Relaxed structures: TiTaC2

In TiTaC2, one C atom in 14 was replaced by N, P or Cl. All runs used one cell of 28 atoms, in which the atoms and the lattice relaxed.

TiTaC2 (R-3m), relaxed in r2SCAN (VASP):
{"group": "R-3m", "cell": {"a": 3.118, "c": 15.229}, "sites": [["C", "6c", 0, 0, 0.2489], ["Ta", "3a", 0, 0, 0], ["Ti", "3b", 0, 0, 0.5]]}

N substituting for C in TiTaC2 (R-3m), 1 in 14, relaxed in r2SCAN (VASP):
{"group": "R3", "cell": {"a": 8.239, "c": 15.215}, "sites": [["C", "3a", 0, 0, 0.7509], ["C", "9b", 0.0469, 0.8091, 0.4177], ["C", "9b", 0.0484, 0.8092, 0.9154], ["C", "9b", 0.1422, 0.4288, 0.7512], ["C", "9b", 0.1423, 0.4276, 0.2489], ["N", "3a", 0, 0, 0.2496], ["Ta", "3a", 0, 0, 0.9996], ["Ta", "9b", 0.0466, 0.8085, 0.6664], ["Ta", "9b", 0.1399, 0.4264, 0.001], ["Ti", "3a", 0, 0, 0.5], ["Ti", "9b", 0.0463, 0.8075, 0.1658], ["Ti", "9b", 0.1421, 0.4284, 0.5002]]}

N substituting for C in TiTaC2 (R-3m), 1 in 14, relaxed in PBE (VASP):
{"group": "R3", "cell": {"a": 8.254, "c": 15.232}, "sites": [["C", "3a", 0, 0, 0.2488], ["C", "9b", 0.0468, 0.2379, 0.9152], ["C", "9b", 0.048, 0.2389, 0.418], ["C", "9b", 0.1424, 0.7136, 0.2487], ["C", "9b", 0.1426, 0.715, 0.7514], ["N", "3a", 0, 0, 0.7506], ["Ta", "3a", 0, 0, 0.0004], ["Ta", "9b", 0.047, 0.24, 0.6657], ["Ta", "9b", 0.142, 0.7135, 0.0003], ["Ti", "3a", 0, 0, 0.5001], ["Ti", "9b", 0.0472, 0.2383, 0.1665], ["Ti", "9b", 0.141, 0.7132, 0.5008]]}

P substituting for C in TiTaC2 (R-3m), 1 in 14, relaxed in r2SCAN (VASP):
{"group": "R3", "cell": {"a": 8.34, "c": 15.398}, "sites": [["C", "3a", 0, 0, 0.2493], ["C", "9b", 0.0463, 0.2364, 0.4169], ["C", "9b", 0.0515, 0.2393, 0.9148], ["C", "9b", 0.1429, 0.7121, 0.7507], ["C", "9b", 0.1465, 0.7182, 0.2499], ["P", "3a", 0, 0, 0.7564], ["Ta", "3a", 0, 0, 0.0009], ["Ta", "9b", 0.0473, 0.2508, 0.6616], ["Ta", "9b", 0.1423, 0.7124, 0.0006], ["Ti", "3a", 0, 0, 0.4987], ["Ti", "9b", 0.0452, 0.2363, 0.1658], ["Ti", "9b", 0.1241, 0.714, 0.5047]]}

P substituting for C in TiTaC2 (R-3m), 1 in 14, relaxed in PBE (VASP):
{"group": "R3", "cell": {"a": 8.354, "c": 15.414}, "sites": [["C", "3a", 0, 0, 0.7509], ["C", "9b", 0.0456, 0.8095, 0.9158], ["C", "9b", 0.0517, 0.8135, 0.4168], ["C", "9b", 0.1432, 0.4301, 0.2496], ["C", "9b", 0.1458, 0.4276, 0.7522], ["P", "3a", 0, 0, 0.2429], ["Ta", "3a", 0, 0, 0.9994], ["Ta", "9b", 0.0457, 0.809, 0.6661], ["Ta", "9b", 0.1303, 0.4157, 0.005], ["Ti", "3a", 0, 0, 0.5012], ["Ti", "9b", 0.0478, 0.7904, 0.1621], ["Ti", "9b", 0.1422, 0.4304, 0.5009]]}

Cl substituting for C in TiTaC2 (R-3m), 1 in 14, relaxed in r2SCAN (VASP):
{"group": "R3", "cell": {"a": 8.349, "c": 15.432}, "sites": [["C", "3a", 0, 0, 0.2497], ["C", "9b", 0.047, 0.239, 0.4171], ["C", "9b", 0.053, 0.238, 0.9133], ["C", "9b", 0.1422, 0.7143, 0.7506], ["C", "9b", 0.1495, 0.7192, 0.2509], ["Cl", "3a", 0, 0, 0.7556], ["Ta", "3a", 0, 0, 0.0012], ["Ta", "9b", 0.046, 0.2607, 0.6581], ["Ta", "9b", 0.1385, 0.7086, 0.0012], ["Ti", "3a", 0, 0, 0.499], ["Ti", "9b", 0.0433, 0.2361, 0.165], ["Ti", "9b", 0.1166, 0.7111, 0.5086]]}

Cl substituting for C in TiTaC2 (R-3m), 1 in 14, relaxed in PBE (VASP):
{"group": "R3", "cell": {"a": 8.362, "c": 15.45}, "sites": [["C", "3a", 0, 0, 0.7505], ["C", "9b", 0.0476, 0.8089, 0.916], ["C", "9b", 0.0526, 0.8163, 0.4158], ["C", "9b", 0.1413, 0.4275, 0.2494], ["C", "9b", 0.1485, 0.4289, 0.7535], ["Cl", "3a", 0, 0, 0.2438], ["Ta", "3a", 0, 0, 0.9992], ["Ta", "9b", 0.0421, 0.8056, 0.6655], ["Ta", "9b", 0.1205, 0.4066, 0.0084], ["Ti", "3a", 0, 0, 0.5007], ["Ti", "9b", 0.0452, 0.7834, 0.1584], ["Ti", "9b", 0.1406, 0.4303, 0.5015]]}
